Computed properties of LaIrIn3 (I4mm)

This crystal was derived from LaNiGa3 (I4mm) by replacing Ni by Ir, then replacing Ga by In.

How was it computed?
PBEsol: plane-wave DFT, gave the structure
HSE06: hybrid DFT, relaxed for itself
SevenNet-0: machine-learned potential, relaxed for itself
r2SCAN: meta-GGA DFT, relaxed for itself

Computing times, on virtual CPUs of a shared AMD EPYC server
Method | k-points | One run
PBEsol | 9×9×9 | 34 s on 1 CPU
r2SCAN | 9×9×9 | 37 s on 1 CPU
HSE06 | 7×7×7 | 54 s on 4 CPUs
SevenNet-0 | n/a | under 1 s on 1 CPU
One run is the wall time to compute the 5-atom cell from scratch, at fixed geometry with those k-points, plus any analysis of its bands, orbitals and charges, which differs between methods.

HSE06 tends to make a metal's bands too wide and its moments too large, so a GGA is often nearer to measurement. The density of states is a broadened average over interpolated bands, and can be 20% or more from the value at the Fermi level itself.

What does the calculation predict?
Property | PBEsol | HSE06 | SevenNet-0 | r2SCAN
Formation energy (eV/atom) | −0.391 | −0.500 | −0.449 | −0.518
Volume per atom (Å³) | 23.88 | 24.44 | 25.31 | 24.63
Bulk modulus (GPa) | 80 | 78 | n/a | n/a
Density of states at E_F (states/eV per atom) | 0.58 | 0.49 | n/a | 0.57
Shear modulus (GPa) | 22 | 26 | n/a | n/a
Debye temperature from elasticity (K) | 178 | 195 | n/a | n/a
Highest phonon at Γ (cm⁻¹) | 192 | 190 | 169 | 197

It has no band gap in PBEsol, and the states at the Fermi level are mainly In p and Ir d. It has none in HSE06 either.

What is known of its stability?
At 0 K, PBEsol finds no imaginary vibration at the zone centre, though r2SCAN finds a vibration that is very soft or unstable.

Where are the atoms?
The crystal is tetragonal (I4mm). Its primitive cell in extended XYZ format, in Å:
5
Lattice="0 -4.3284 0 -4.3284 0 0 2.1642 -2.1642 -6.372" pbc="T T T"
Ir -2.164 -2.164 -1.413
In 0 -4.328 -5.178
In -2.164 -4.328 -3.139
In 0 -2.164 -3.139
La 0 -4.328 -0.387